Computed properties of Ga2Al4NP5 (P3m1)

The starting structure is that of AlP (P6_3mc), with 1/6 of the P replaced by N and 1/3 of the Al replaced by Ga in one ordered arrangement.

VASP relaxed the cell in PBEsol, with PBE PAW potentials (N, Al, P, Ga_d), a 520 eV cutoff, Gaussian smearing of 0.1 eV. That geometry also served for the hybrid HSE06 (VASP). A copy was also relaxed with the machine-learned potential PET-OMAD-S.

Computing times, on virtual CPUs of a shared server
Method | k-points | One run
PBEsol (VASP) | 8×8×2 | 3.3 min on 1 CPU
LAK (VASP) | 8×8×2 | 21 min on 2 CPUs
HSE06 (VASP) | 5×5×1 | 5.7 min on 6 CPUs
PET-OMAD-S | n/a | under 1 s on 1 CPU
One run is the wall time to compute the 12-atom cell from scratch, at fixed geometry with those k-points, plus any analysis of its bands, orbitals and charges, which differs between methods.

A machine-learned potential finds that this structure, once disturbed, distorts and gains at least 25 meV per atom. The formation energy's elemental references include orthorhombic P.

data_Ga2Al4NP5
_symmetry_space_group_name_H-M 'P3m1'
_symmetry_Int_Tables_number 156
_cell_length_a 3.758
_cell_length_b 3.758
_cell_length_c 18.444
_cell_angle_alpha 90
_cell_angle_beta 90
_cell_angle_gamma 120
loop_
_atom_site_label
_atom_site_fract_x
_atom_site_fract_y
_atom_site_fract_z
N1 0.3333 0.6667 0.9557
Al1 0.3333 0.6667 0.1556
Al2 0 0 0.3301
Al3 0 0 0.6775
Al4 0.3333 0.6667 0.8536
P1 0 0 0.1105
P2 0.3333 0.6667 0.2841
P3 0 0 0.4586
P4 0.3333 0.6667 0.6316
P5 0 0 0.8056
Ga1 0 0 0.9828
Ga2 0.3333 0.6667 0.5041

Band gap (eV): PBEsol gives 0.00, HSE06 gives 0.64
Formation energy (eV/atom): PBEsol gives −0.446, PET-OMAD-S gives −0.445
Volume per atom (Å³): PBEsol gives 18.80, PET-OMAD-S gives 18.79
Bulk modulus (GPa): PET-OMAD-S gives 88

It has no band gap in PBEsol. The tight-binding model GFN1-xTB disagrees on the volume per atom, giving 20.32 Å³.

At 0 K, PET-OMAD-S finds no imaginary vibration in a supercell of 48 atoms.